Relaxed structures: Ta2Mo2CN3

In Ta2Mo2CN3 at 8 GPa, every Mo atom was replaced by V, Zr or W. Each began in the structure of Ta2Mo2CN3, and the atoms and the lattice relaxed at 8 GPa within its symmetry.

Ta2Mo2CN3 (P4/mmm), at 8 GPa, relaxed in r2SCAN (VASP):
{"group": "P4/mmm", "cell": {"a": 4.364, "c": 4.327}, "sites": [["C", "1b", 0, 0, 0.5], ["Mo", "1a", 0, 0, 0], ["Mo", "1c", 0.5, 0.5, 0], ["N", "1d", 0.5, 0.5, 0.5], ["N", "2f", 0, 0.5, 0], ["Ta", "2e", 0, 0.5, 0.5]]}

Ta2Zr2CN3 (P4/mmm), at 8 GPa, relaxed in r2SCAN (VASP):
{"group": "P4/mmm", "cell": {"a": 4.463, "c": 4.488}, "sites": [["C", "1b", 0, 0, 0.5], ["N", "1d", 0.5, 0.5, 0.5], ["N", "2f", 0, 0.5, 0], ["Ta", "2e", 0, 0.5, 0.5], ["Zr", "1a", 0, 0, 0], ["Zr", "1c", 0.5, 0.5, 0]]}

Ta2Zr2CN3 (P4/mmm), at 8 GPa, relaxed in PBE (Quantum ESPRESSO):
{"group": "P4/mmm", "cell": {"a": 4.471, "c": 4.488}, "sites": [["C", "1b", 0, 0, 0.5], ["N", "1d", 0.5, 0.5, 0.5], ["N", "2f", 0, 0.5, 0], ["Ta", "2e", 0, 0.5, 0.5], ["Zr", "1a", 0, 0, 0], ["Zr", "1c", 0.5, 0.5, 0]]}

Ta2W2CN3 (P4/mmm), at 8 GPa, relaxed in r2SCAN (VASP):
{"group": "P4/mmm", "cell": {"a": 4.368, "c": 4.331}, "sites": [["C", "1b", 0, 0, 0.5], ["N", "1d", 0.5, 0.5, 0.5], ["N", "2f", 0, 0.5, 0], ["Ta", "2e", 0, 0.5, 0.5], ["W", "1a", 0, 0, 0], ["W", "1c", 0.5, 0.5, 0]]}

Ta2W2CN3 (P4/mmm), at 8 GPa, relaxed in PBE (Quantum ESPRESSO):
{"group": "P4/mmm", "cell": {"a": 4.377, "c": 4.341}, "sites": [["C", "1b", 0, 0, 0.5], ["N", "1d", 0.5, 0.5, 0.5], ["N", "2f", 0, 0.5, 0], ["Ta", "2e", 0, 0.5, 0.5], ["W", "1a", 0, 0, 0], ["W", "1c", 0.5, 0.5, 0]]}
